Relaxed structures: BaNiSnTe4

Biaxial strain was applied to BaNiSnTe4 in the (001) plane. Positive strain is tensile. Indices refer to the conventional cell of the ordered crystal (I-4). The atoms and the rest of the lattice relaxed, so that the only stress is the imposed one.

BaNiSnTe4 (I-4), -0.75% biaxial strain in the (001) plane, relaxed in PBE (VASP):
{"group": "I-4", "cell": {"a": 9.03, "c": 5.478}, "sites": [["Ba", "2a", 0, 0, 0], ["Ni", "2c", 0, 0.5, 0.25], ["Sn", "2d", 0, 0.5, 0.75], ["Te", "8g", 0.1503, 0.2872, 0.4361]]}

BaNiSnTe4 (I-4), +0.75% biaxial strain in the (001) plane, relaxed in PBE (VASP):
{"group": "I-4", "cell": {"a": 9.167, "c": 5.41}, "sites": [["Ba", "2a", 0, 0, 0], ["Ni", "2c", 0, 0.5, 0.25], ["Sn", "2d", 0, 0.5, 0.75], ["Te", "8g", 0.1502, 0.2898, 0.4351]]}

BaNiSnTe4 (I-4), +1.5% biaxial strain in the (001) plane, relaxed in PBE (VASP):
{"group": "I-4", "cell": {"a": 9.235, "c": 5.377}, "sites": [["Ba", "2a", 0, 0, 0], ["Ni", "2c", 0, 0.5, 0.25], ["Sn", "2d", 0, 0.5, 0.75], ["Te", "8g", 0.1499, 0.2909, 0.4347]]}

BaNiSnTe4 (I-4), +1.5% biaxial strain in the (001) plane, other dimensions held, relaxed in PBE (VASP):
{"group": "I-4", "cell": {"a": 9.235, "c": 5.443}, "sites": [["Ba", "2a", 0, 0, 0], ["Ni", "2c", 0, 0.5, 0.25], ["Sn", "2d", 0, 0.5, 0.75], ["Te", "8g", 0.1506, 0.2923, 0.4359]]}
